Relaxed structures: Zr2Co12P7

In Zr2Co12P7, one Zr atom in 4 (18-fold site) was replaced by Sc or Nb. All runs used one cell of 42 atoms, in which the atoms and the lattice relaxed.

Zr2Co12P7 (P-6), spin-polarized, relaxed in r2SCAN:
{"group": "P-6", "cell": {"a": 8.838, "c": 3.545}, "sites": [["Co", "3j", 0.1785, 0.3921, 0], ["Co", "3j", 0.3958, 0.293, 0], ["Co", "3k", 0.1005, 0.5656, 0.5], ["Co", "3k", 0.2809, 0.0506, 0.5], ["P", "1c", "1/3", "2/3", 0], ["P", "3j", 0.4493, 0.0774, 0], ["P", "3k", 0.0418, 0.783, 0.5], ["Zr", "1a", 0, 0, 0], ["Zr", "1f", "2/3", "1/3", 0.5]]}

Sc substituting for Zr (18-fold site) in Zr2Co12P7 (P-6), 1 in 4, spin-polarized, relaxed in r2SCAN:
{"group": "P-6", "cell": {"a": 8.834, "c": 7.083}, "sites": [["Co", "3j", 0.1783, 0.3924, 0], ["Co", "3j", 0.3963, 0.2939, 0], ["Co", "3k", 0.1782, 0.3919, 0.5], ["Co", "3k", 0.3954, 0.2929, 0.5], ["Co", "6l", 0.101, 0.5662, 0.2501], ["Co", "6l", 0.2812, 0.0509, 0.2503], ["P", "1c", "1/3", "2/3", 0], ["P", "1d", "1/3", "2/3", 0.5], ["P", "3j", 0.4491, 0.0779, 0], ["P", "3k", 0.4495, 0.0775, 0.5], ["P", "6l", 0.042, 0.7841, 0.2492], ["Sc", "1a", 0, 0, 0], ["Zr", "1b", 0, 0, 0.5], ["Zr", "2i", "2/3", "1/3", 0.2501]]}

Sc substituting for Zr (18-fold site) in Zr2Co12P7 (P-6), 1 in 4, spin-polarized, relaxed in PBEsol:
{"group": "P-6", "cell": {"a": 8.809, "c": 6.992}, "sites": [["Co", "3j", 0.1768, 0.3907, 0], ["Co", "3j", 0.3965, 0.292, 0], ["Co", "3k", 0.1765, 0.3907, 0.5], ["Co", "3k", 0.3958, 0.291, 0.5], ["Co", "6l", 0.0988, 0.5651, 0.2497], ["Co", "6l", 0.2794, 0.051, 0.2501], ["P", "1c", "1/3", "2/3", 0], ["P", "1d", "1/3", "2/3", 0.5], ["P", "3j", 0.4499, 0.0754, 0], ["P", "3k", 0.4504, 0.075, 0.5], ["P", "6l", 0.043, 0.7831, 0.2495], ["Sc", "1a", 0, 0, 0], ["Zr", "1b", 0, 0, 0.5], ["Zr", "2i", "2/3", "1/3", 0.25]]}

Nb substituting for Zr (18-fold site) in Zr2Co12P7 (P-6), 1 in 4, spin-polarized, relaxed in r2SCAN:
{"group": "P-6", "cell": {"a": 8.826, "c": 7.072}, "sites": [["Co", "3j", 0.1784, 0.3908, 0], ["Co", "3j", 0.3955, 0.2924, 0], ["Co", "3k", 0.1791, 0.3916, 0.5], ["Co", "3k", 0.396, 0.2936, 0.5], ["Co", "6l", 0.0997, 0.5651, 0.2503], ["Co", "6l", 0.2797, 0.0506, 0.2485], ["Nb", "1a", 0, 0, 0], ["P", "1c", "1/3", "2/3", 0], ["P", "1d", "1/3", "2/3", 0.5], ["P", "3j", 0.4499, 0.0769, 0], ["P", "3k", 0.4479, 0.0768, 0.5], ["P", "6l", 0.0418, 0.7845, 0.2485], ["Zr", "1b", 0, 0, 0.5], ["Zr", "2i", "2/3", "1/3", 0.2507]]}

Nb substituting for Zr (18-fold site) in Zr2Co12P7 (P-6), 1 in 4, spin-polarized, relaxed in PBEsol:
{"group": "P-6", "cell": {"a": 8.787, "c": 6.997}, "sites": [["Co", "3j", 0.1754, 0.3897, 0], ["Co", "3j", 0.3944, 0.2885, 0], ["Co", "3k", 0.1759, 0.3898, 0.5], ["Co", "3k", 0.3955, 0.2903, 0.5], ["Co", "6l", 0.1004, 0.5665, 0.2508], ["Co", "6l", 0.2784, 0.0509, 0.2488], ["Nb", "1a", 0, 0, 0], ["P", "1c", "1/3", "2/3", 0], ["P", "1d", "1/3", "2/3", 0.5], ["P", "3j", 0.452, 0.0743, 0], ["P", "3k", 0.4502, 0.0747, 0.5], ["P", "6l", 0.0432, 0.7839, 0.2486], ["Zr", "1b", 0, 0, 0.5], ["Zr", "2i", "2/3", "1/3", 0.2504]]}
